Monoclinic MgNi2O3 from first principles

The starting structure is a calculated one from the Open Quantum Materials Database.

Structure relaxed by PBEsol in our DFT code. Relaxed separately: the hybrid HSE06 (our DFT code) and the machine-learned potential PET-OMat-S.

Computing times, on virtual CPUs of a shared AMD EPYC server
Method | k-points | One run
PBEsol (our DFT code) | 8×8×7 | 1.9 min on 1 CPU
r2SCAN (our DFT code) | 8×8×7 | 60 s on 2 CPUs
DD-r2SCANH (our DFT code) | 5×5×4 | 54 s on 4 CPUs
HSE06 (our DFT code) | 8×8×7 | 52 s on 16 CPUs
HSE06 (VASP) | 5×5×4 | not given
RPA@r2SCAN (VASP) | n/a | not given
PET-OMat-S | n/a | under 1 s on 1 CPU
PBEsol+DMFT (w2dynamics) | 12×12×12 | not given
One run is the wall time to compute the 12-atom cell from scratch, at fixed geometry with those k-points, plus any analysis of its bands, orbitals and charges, which differs between methods. One run of DD-r2SCANH (our DFT code) leaves out the run for its permittivity. The RPA's time for a cell covers about twenty starts of its program, on the primitive cell and several k-meshes, which count as one run. DMFT's k-points and times are for primitive cells, which can have fewer atoms, and one run covers its bands and all the iterations of its loop.

To within 0.02 Å, the relaxed crystal has the higher symmetry Immm. In a test of crystals so near a higher symmetry, about one in twenty had stopped over 1 meV per atom short of its minimum. Bulk MgNi2O3 was computed with one antiparallel order, which can lower its symmetry. At its relaxed geometry under PBEsol, the parallel order ends about 230 meV per magnetic atom higher, and no other order was tried.

The crystal is monoclinic (C2/m). Its 12-atom cell in POSCAR format:
MgNi2O3
1.0
-1.4803 2.0774 4.3665
1.4803 -2.0774 4.3665
2.9512 4.148 0
O Mg Ni
6 2 4
Direct
0.25 0.75 0.25
0.9183 0.4183 0.25
0.0817 0.5817 0.75
0.75 0.25 0.75
0.4183 0.9183 0.75
0.5817 0.0817 0.25
0 0 0
0.5 0.5 0.5
0.333 0.333 0
0.667 0.667 0
0.833 0.833 0.5
0.167 0.167 0.5

Mg has 6 O at 2.08 Å; Ni has 6 O at 2.06 to 2.08 Å.

Property | PBEsol | HSE06 | PET-OMat-S
Band gap (eV) | 1.03 | 4.97 | n/a
Formation energy (eV/atom) | −1.353 | −1.936 | n/a
Volume per atom (Å³) | 8.93 | 9.13 | 9.48
Bulk modulus (GPa) | 198 | n/a | 168
Shear modulus (GPa) | 95 | n/a | 95
Debye temperature from elasticity (K) | 645 | n/a | 649

In PBEsol the gap is indirect; the valence edge is mainly Ni d and O p; the conduction edge is mainly Ni d. Dynamical mean-field theory (PBEsol+DMFT in w2dynamics; U = 8.9 eV and J = 0.93 eV on Ni d; a static U of 8 eV on O p) describes the paramagnet at 600 K. Such results depend on U and J, and a gap is typically 0.6 eV off. The paramagnet is an insulator, whose gap is set by a wide band with few states. It has a gap of about 4.5 eV and unscreened d moments of up to 1.9 μB.

At 0 K, PBEsol finds no imaginary vibration at the zone centre. The RPA's numerical error is about 5 meV per atom in a crystal with a clear gap and 15 in one without (40 in a magnetic metal), or at times three times that, so it doesn't resolve smaller differences. Its formation energies count from magnetic elements whose own energies can be 0.1 to 0.2 eV per atom off. In RPA@r2SCAN (VASP), at the PBEsol geometry and so with some strain energy, this crystal's formation energy from the elements is −1.765 eV/atom.